Relaxed structures: InAlP2

In InAlP2, every Al atom was replaced by B or Ga. Each began in the structure of InAlP2, and the atoms and the lattice relaxed within its symmetry.

InGaP2 (P3m1), held on the lattice of InAlP2, relaxed in PBEsol (VASP):
{"group": "P3m1", "cell": {"a": 3.999, "c": 6.585}, "sites": [["Ga", "1a", 0, 0, 0.0002], ["In", "1b", "1/3", "2/3", 0.5025], ["P", "1a", 0, 0, 0.3583], ["P", "1b", "1/3", "2/3", 0.8891]]}

InGaP2 (P3m1), held on the lattice of InAlP2, relaxed in PBE (ABINIT):
{"group": "P3m1", "cell": {"a": 4.041, "c": 6.66}, "sites": [["Ga", "1a", 0, 0, 0.0005], ["In", "1b", "1/3", "2/3", 0.5022], ["P", "1a", 0, 0, 0.3583], ["P", "1b", "1/3", "2/3", 0.8889]]}
